Relaxed structures: Sn

Hydrostatic pressure was applied to Sn. The atoms and the lattice relaxed at each pressure.

Sn (I41/amd), relaxed in PW91 (SIESTA):
{"group": "I4_1/amd", "origin": 2, "cell": {"a": 5.964, "c": 3.251}, "sites": [["Sn", "4a", 0, 0.25, 0.875]]}

Sn (I41/amd), at 2 GPa, relaxed in PBE (VASP):
{"group": "I4_1/amd", "origin": 2, "cell": {"a": 5.853, "c": 3.186}, "sites": [["Sn", "4a", 0, 0.25, 0.875]]}

Sn (I41/amd), at 2 GPa, relaxed in r2SCAN (our DFT code):
{"group": "I4_1/amd", "origin": 2, "cell": {"a": 5.802, "c": 3.166}, "sites": [["Sn", "4a", 0, 0.25, 0.875]]}

Sn (I41/amd), at 2 GPa, relaxed in PW91 (SIESTA):
{"group": "I4_1/amd", "origin": 2, "cell": {"a": 5.888, "c": 3.209}, "sites": [["Sn", "4a", 0, 0.25, 0.875]]}

Sn (I41/amd), at 4 GPa, relaxed in PBEsol (our DFT code):
{"group": "I4_1/amd", "origin": 2, "cell": {"a": 5.711, "c": 3.099}, "sites": [["Sn", "4a", 0, 0.25, 0.875]]}

Sn (I41/amd), at 4 GPa, relaxed in PBE (VASP):
{"group": "I4_1/amd", "origin": 2, "cell": {"a": 5.793, "c": 3.15}, "sites": [["Sn", "4a", 0, 0.25, 0.875]]}

Sn (I41/amd), at 4 GPa, relaxed in r2SCAN (our DFT code):
{"group": "I4_1/amd", "origin": 2, "cell": {"a": 5.75, "c": 3.131}, "sites": [["Sn", "4a", 0, 0.25, 0.875]]}

Sn (I41/amd), at 4 GPa, relaxed in PW91 (SIESTA):
{"group": "I4_1/amd", "origin": 2, "cell": {"a": 5.834, "c": 3.172}, "sites": [["Sn", "4a", 0, 0.25, 0.875]]}

Sn (I41/amd), at 6 GPa, relaxed in PBEsol (our DFT code):
{"group": "I4_1/amd", "origin": 2, "cell": {"a": 5.665, "c": 3.071}, "sites": [["Sn", "4a", 0, 0.25, 0.875]]}

Sn (I41/amd), at 6 GPa, relaxed in PBE (VASP):
{"group": "I4_1/amd", "origin": 2, "cell": {"a": 5.742, "c": 3.119}, "sites": [["Sn", "4a", 0, 0.25, 0.875]]}

Sn (I41/amd), at 6 GPa, relaxed in r2SCAN (our DFT code):
{"group": "I4_1/amd", "origin": 2, "cell": {"a": 5.705, "c": 3.1}, "sites": [["Sn", "4a", 0, 0.25, 0.875]]}

Sn (I41/amd), at 6 GPa, relaxed in PW91 (SIESTA):
{"group": "I4_1/amd", "origin": 2, "cell": {"a": 5.778, "c": 3.138}, "sites": [["Sn", "4a", 0, 0.25, 0.875]]}

Sn (I41/amd), at 8 GPa, relaxed in PBEsol (our DFT code):
{"group": "I4_1/amd", "origin": 2, "cell": {"a": 5.623, "c": 3.047}, "sites": [["Sn", "4a", 0, 0.25, 0.875]]}

Sn (I41/amd), at 8 GPa, relaxed in PBE (VASP):
{"group": "I4_1/amd", "origin": 2, "cell": {"a": 5.697, "c": 3.092}, "sites": [["Sn", "4a", 0, 0.25, 0.875]]}

Sn (I41/amd), at 8 GPa, relaxed in r2SCAN (our DFT code):
{"group": "I4_1/amd", "origin": 2, "cell": {"a": 5.665, "c": 3.073}, "sites": [["Sn", "4a", 0, 0.25, 0.875]]}

Sn (I41/amd), at 8 GPa, relaxed in PW91 (SIESTA):
{"group": "I4_1/amd", "origin": 2, "cell": {"a": 5.736, "c": 3.11}, "sites": [["Sn", "4a", 0, 0.25, 0.875]]}
